Computed properties of W2HfS4Se2 (Cm)

This crystal was built from W2MoS4Se2 (Cm; itself made from WS2 by substitution) by replacing Mo by Hf.

We optimised the atoms and lattice with plane-wave PBE+D3(BJ), keeping the symmetry.

Computing times, on virtual CPUs of a shared Intel Xeon (Granite Rapids) server
Method | k-points | One run
PBE+D3(BJ) | 10×10×4 | 3.7 min on 2 CPUs
One run is the wall time to compute the 9-atom cell from scratch, at fixed geometry with those k-points, plus any analysis of its bands, orbitals and charges, which differs between methods.

Spin-orbit coupling is left out of the properties listed below, though the crystal holds W. The formation energy's elemental references include the S8 molecule.

{"space_group": "Cm (No. 8)", "abc_angstrom": [12.46, 3.297, 9.744], "angles": [90, 119.38, 90], "sites": [["S", "2a", 0.1135, 0, 0.4877], ["S", "2a", 0.3415, 0, 0.4245], ["S", "2a", 0.4409, 0, 0.1318], ["S", "2a", 0.6578, 0, 0.0712], ["Se", "2a", 0.7636, 0, 0.8094], ["Se", "2a", 0.0089, 0, 0.7407], ["Hf", "2a", 0.6705, 0, 0.3418], ["W", "2a", 0.3363, 0, 0.6745], ["W", "2a", 0.9922, 0, 0.9872]]}

Property | PBE+D3(BJ)
Band gap (eV) | 0.16
Formation energy (eV/atom) | −0.939
Volume per atom (Å³) | 19.38